Relaxed structures: K2SeS2

In K2SeS2, one Se atom in 6 was replaced by P, Cl or Br. All runs used one cell of 30 atoms, in which the atoms and the lattice relaxed.

K2SeS2 (Cc), relaxed in r2SCAN:
{"group": "Cc", "cell": {"a": 7.404, "b": 10.079, "c": 7.501, "beta": 90.03}, "sites": [["K", "4a", 0, 0.105, 0.8801], ["K", "4a", 0.5, 0.0762, 0.1682], ["S", "4a", 0.2366, 0.1582, 0.505], ["S", "4a", 0.2634, 0.342, 0.0048], ["Se", "4a", 0.4999, 0.2887, 0.8326]]}

K2SeS2 (Cc), relaxed in PBEsol:
{"group": "Cc", "cell": {"a": 7.227, "b": 10.053, "c": 7.297, "beta": 90.09}, "sites": [["K", "4a", 0.0001, 0.1002, 0.8778], ["K", "4a", 0.4998, 0.0776, 0.1692], ["S", "4a", 0.2423, 0.1629, 0.509], ["S", "4a", 0.258, 0.3377, 0.0082], ["Se", "4a", 0.4998, 0.2854, 0.8265]]}

P substituting for Se in K2SeS2 (Cc), 1 in 6, spin-polarized, relaxed in r2SCAN:
30
Lattice="1.9133 -5.9369 -7.5319 -6.2443 -0.0966 -7.5369 4.3212 6.0382 -7.5335" pbc="T T T"
S 2.31 0.497 -18.879
K -0.881 0.613 -17.972
Se 1.73 -1.247 -17.595
K -1.567 -3.446 -16.333
S -2.32 -0.501 -15.097
S 3.988 -0.362 -15.07
S -0.284 2.345 -15.099
K 0.867 -0.602 -14.16
K -1.034 5.303 -14.129
P 4.463 1.36 -13.988
Se -1.738 1.234 -13.803
K -2.805 -2.56 -12.562
K 1.605 3.422 -12.577
K 3.441 -2.466 -12.548
S 0.246 -2.355 -11.326
S -3.924 0.424 -11.325
S 2.306 0.462 -11.308
S -1.662 3.593 -11.336
K -0.854 0.629 -10.389
Se -4.507 -1.296 -10.008
Se 1.703 -1.261 -10.016
K -1.652 -3.393 -8.888
K 2.78 2.582 -8.808
S -2.307 -0.483 -7.56
S -0.266 2.359 -7.56
S 1.619 -3.671 -7.531
K 0.852 -0.628 -6.619
Se -1.723 1.252 -6.266
S 0.328 -2.346 -3.78
K -0.858 0.613 -2.862

P substituting for Se in K2SeS2 (Cc), 1 in 6, spin-polarized, relaxed in PBEsol:
30
Lattice="1.9461 -5.8616 -7.3363 -6.1864 -0.0396 -7.3433 4.2208 5.9004 -7.3339" pbc="T T T"
S 2.337 0.467 -18.412
K -0.847 0.578 -17.487
Se 1.742 -1.274 -17.101
K -1.513 -3.388 -15.916
S -2.356 -0.481 -14.729
S 3.885 -0.396 -14.695
S -0.327 2.366 -14.728
K 0.815 -0.578 -13.777
K -1.119 5.254 -13.743
P 4.371 1.312 -13.583
Se -1.768 1.244 -13.397
K 1.539 3.362 -12.259
K -2.769 -2.485 -12.241
K 3.412 -2.456 -12.23
S 0.274 -2.378 -11.059
S -3.836 0.458 -11.056
S -1.678 3.49 -11.066
S 2.338 0.432 -11.042
K -0.816 0.597 -10.102
Se -4.433 -1.251 -9.701
Se 1.722 -1.276 -9.718
K -1.596 -3.337 -8.664
K 2.739 2.5 -8.59
S 1.612 -3.574 -7.353
S -2.34 -0.459 -7.387
S -0.303 2.379 -7.392
K 0.811 -0.597 -6.43
Se -1.745 1.266 -6.057
S 0.368 -2.369 -3.703
K -0.818 0.583 -2.778
